Relaxed structures: SbI3

Sheets with different numbers of (0001) layers were taken from layered SbI3, stacked as in the bulk. Each sheet stands free in vacuum, and its atoms and in-plane lattice relaxed.

A sheet of SbI3 (R-3), 1 layer, relaxed in r2SCAN+D3(BJ) (VASP):
8
Lattice="7.4656 0 0 -3.7328 6.4654 0 0 0 16.5696" pbc="T T F"
I 5.01 0.057 6.505
I 1.277 2.098 6.505
I 4.911 4.31 6.505
Sb 0 0 8.285
Sb 3.733 2.155 8.285
I 2.456 0.057 10.065
I 6.188 2.098 10.065
I 2.554 4.31 10.065

A sheet of SbI3 (R-3), 1 layer, relaxed in rev-vdW-DF2 (Quantum ESPRESSO):
8
Lattice="7.4681 0 0 -3.7341 6.4676 0 0 0 16.5696" pbc="T T F"
I 5.003 0.042 6.492
I 1.269 2.114 6.492
I 4.931 4.312 6.492
Sb 0 0 8.285
Sb 3.734 2.156 8.285
I 2.465 0.042 10.078
I 6.199 2.114 10.078
I 2.537 4.312 10.078

A sheet of SbI3 (R-3), 2 layers, relaxed in r2SCAN+D3(BJ) (VASP):
16
Lattice="7.452 0 0 -3.726 6.4536 0 0 0 23.4345" pbc="T T F"
I 4.989 0.058 6.445
I 1.282 2.104 6.445
I 4.907 4.291 6.445
Sb 0 0 8.247
Sb 3.726 2.151 8.205
I 2.449 0.036 10.002
I 6.196 2.103 10.002
I 2.533 4.315 10.002
I 1.256 2.2 13.432
I -2.449 4.266 13.432
I 1.193 6.441 13.432
Sb 3.726 2.151 15.23
Sb 0 4.302 15.187
I 2.545 0.011 16.99
I 6.17 2.199 16.99
I 2.463 4.244 16.99

A sheet of SbI3 (R-3), 2 layers, relaxed in rev-vdW-DF2 (Quantum ESPRESSO):
16
Lattice="7.465 0 0 -3.7325 6.4649 0 0 0 23.4345" pbc="T T F"
I 4.993 0.044 6.466
I 1.275 2.119 6.466
I 4.93 4.302 6.466
Sb 3.733 2.155 8.249
Sb 0 0 8.268
I 2.468 0.015 10.044
I 6.218 2.13 10.044
I 2.512 4.32 10.044
I 1.247 2.18 13.39
I -2.468 4.295 13.39
I 1.221 6.455 13.39
Sb 3.733 2.155 15.185
Sb 0 4.31 15.166
I 2.535 0.008 16.968
I 6.19 2.191 16.968
I 2.472 4.265 16.968
